Relaxed structures: TaC

Hydrostatic pressure was applied to TaC. The atoms and the lattice relaxed at each pressure.

TaC (P3m1), at 2 GPa, relaxed in PBEsol:
{"group": "P3m1", "cell": {"a": 3.391, "c": 27.326}, "sites": [["C", "1a", 0, 0, 0.2751], ["C", "1a", 0, 0, 0.4747], ["C", "1a", 0, 0, 0.6748], ["C", "1a", 0, 0, 0.8751], ["C", "1b", "1/3", "2/3", 0.0757], ["C", "1b", "1/3", "2/3", 0.3758], ["C", "1b", "1/3", "2/3", 0.7756], ["C", "1c", "2/3", "1/3", 0.1749], ["C", "1c", "2/3", "1/3", 0.5756], ["C", "1c", "2/3", "1/3", 0.9758], ["Ta", "1a", 0, 0, 0.1992], ["Ta", "1a", 0, 0, 0.3986], ["Ta", "1a", 0, 0, 0.5987], ["Ta", "1a", 0, 0, 0.7994], ["Ta", "1b", "1/3", "2/3", 0.0005], ["Ta", "1b", "1/3", "2/3", 0.3007], ["Ta", "1b", "1/3", "2/3", 0.7006], ["Ta", "1c", "2/3", "1/3", 0.0991], ["Ta", "1c", "2/3", "1/3", 0.5007], ["Ta", "1c", "2/3", "1/3", 0.8996]]}

TaC (P3m1), at 4 GPa, relaxed in PBEsol:
{"group": "P3m1", "cell": {"a": 3.384, "c": 27.229}, "sites": [["C", "1a", 0, 0, 0.2751], ["C", "1a", 0, 0, 0.4747], ["C", "1a", 0, 0, 0.6748], ["C", "1a", 0, 0, 0.8752], ["C", "1b", "1/3", "2/3", 0.0757], ["C", "1b", "1/3", "2/3", 0.3758], ["C", "1b", "1/3", "2/3", 0.7756], ["C", "1c", "2/3", "1/3", 0.1749], ["C", "1c", "2/3", "1/3", 0.5757], ["C", "1c", "2/3", "1/3", 0.9759], ["Ta", "1a", 0, 0, 0.1991], ["Ta", "1a", 0, 0, 0.3985], ["Ta", "1a", 0, 0, 0.5987], ["Ta", "1a", 0, 0, 0.7994], ["Ta", "1b", "1/3", "2/3", 0.0004], ["Ta", "1b", "1/3", "2/3", 0.3006], ["Ta", "1b", "1/3", "2/3", 0.7006], ["Ta", "1c", "2/3", "1/3", 0.099], ["Ta", "1c", "2/3", "1/3", 0.5006], ["Ta", "1c", "2/3", "1/3", 0.8996]]}

TaC (P3m1), at 6 GPa, relaxed in PBEsol:
{"group": "P3m1", "cell": {"a": 3.377, "c": 27.128}, "sites": [["C", "1a", 0, 0, 0.2752], ["C", "1a", 0, 0, 0.4747], ["C", "1a", 0, 0, 0.6749], ["C", "1a", 0, 0, 0.8752], ["C", "1b", "1/3", "2/3", 0.0758], ["C", "1b", "1/3", "2/3", 0.3759], ["C", "1b", "1/3", "2/3", 0.7756], ["C", "1c", "2/3", "1/3", 0.1749], ["C", "1c", "2/3", "1/3", 0.5757], ["C", "1c", "2/3", "1/3", 0.976], ["Ta", "1a", 0, 0, 0.1991], ["Ta", "1a", 0, 0, 0.3984], ["Ta", "1a", 0, 0, 0.5986], ["Ta", "1a", 0, 0, 0.7994], ["Ta", "1b", "1/3", "2/3", 0.0004], ["Ta", "1b", "1/3", "2/3", 0.3006], ["Ta", "1b", "1/3", "2/3", 0.7006], ["Ta", "1c", "2/3", "1/3", 0.0989], ["Ta", "1c", "2/3", "1/3", 0.5006], ["Ta", "1c", "2/3", "1/3", 0.8996]]}

TaC (P3m1), at 8 GPa, relaxed in PBEsol:
{"group": "P3m1", "cell": {"a": 3.37, "c": 27.02}, "sites": [["C", "1a", 0, 0, 0.2752], ["C", "1a", 0, 0, 0.4748], ["C", "1a", 0, 0, 0.675], ["C", "1a", 0, 0, 0.8753], ["C", "1b", "1/3", "2/3", 0.0758], ["C", "1b", "1/3", "2/3", 0.3759], ["C", "1b", "1/3", "2/3", 0.7757], ["C", "1c", "2/3", "1/3", 0.1749], ["C", "1c", "2/3", "1/3", 0.5757], ["C", "1c", "2/3", "1/3", 0.9761], ["Ta", "1a", 0, 0, 0.199], ["Ta", "1a", 0, 0, 0.3983], ["Ta", "1a", 0, 0, 0.5986], ["Ta", "1a", 0, 0, 0.7993], ["Ta", "1b", "1/3", "2/3", 0.0003], ["Ta", "1b", "1/3", "2/3", 0.3005], ["Ta", "1b", "1/3", "2/3", 0.7006], ["Ta", "1c", "2/3", "1/3", 0.0988], ["Ta", "1c", "2/3", "1/3", 0.5005], ["Ta", "1c", "2/3", "1/3", 0.8996]]}
